Computed properties of NaAuO (Cmme)

NaAuO was modelled from InCuO (Cmme; itself made from Cu2O by substitution) by replacing Cu by Au, then replacing In by Na.

Our DFT code relaxed the cell in PBEsol, with our DFT code's soft PAW datasets, plane waves to 420 eV, Gaussian smearing of 0.1 eV. That geometry also served for the hybrid HSE06 (our DFT code). A copy was also relaxed with the machine-learned potential MACE-MPA-0 and r2SCAN (our DFT code).

Computing times, on virtual CPUs of a shared Intel Xeon (Granite Rapids) server
Method | k-points | One run
PBEsol (our DFT code) | 7×7×8 | 44 s on 1 CPU
r2SCAN (our DFT code) | 7×7×8 | 2.2 min on 1 CPU
HSE06 (our DFT code) | 4×4×4 | 2.6 min on 1 CPU
MACE-MPA-0 | n/a | under 1 s on 1 CPU
One run is the wall time to compute the 6-atom cell from scratch, at fixed geometry with those k-points, plus any analysis of its bands, orbitals and charges, which differs between methods.

The cell's proportions changed by 25% as it relaxed. In PBEsol, the conduction edge lies off the points of symmetry and was only roughly located, which at times puts the electron mass 10% or more off.

The crystal is orthorhombic (Cmme). Its primitive cell in POSCAR format:
NaAuO
1.0
3.7606 -3.4388 0
3.7606 3.4388 0
0 0 4.2798
O Au Na
2 2 2
Direct
0.25 0.75 0.2663
0.75 0.25 0.7337
0.5 0.5 0.5
0 0 0.5
0.5 0 0
0 0.5 0

At 0 K, PBEsol finds a vibration that is very soft or unstable, though PBEsol in the program VASP finds no imaginary vibration at the zone centre.

Band gap (eV): PBEsol gives 1.62, HSE06 gives 3.06, r2SCAN gives 2.02
Formation energy (eV/atom): PBEsol gives −0.719, MACE-MPA-0 gives −0.821, r2SCAN gives −0.829
Volume per atom (Å³): PBEsol gives 18.45, MACE-MPA-0 gives 19.34, r2SCAN gives 18.48
Bulk modulus (GPa): PBEsol gives 47, MACE-MPA-0 gives 34, r2SCAN gives 48
Harmonic-mean electron mass (m_e): PBEsol gives 0.873, r2SCAN gives 0.886
Shear modulus (GPa): PBEsol gives 7, MACE-MPA-0 gives 5, r2SCAN gives 6
Debye temperature from elasticity (K): PBEsol gives 124, MACE-MPA-0 gives 112, r2SCAN gives 123

In PBEsol the gap is indirect; the valence edge is mainly O p and Au d.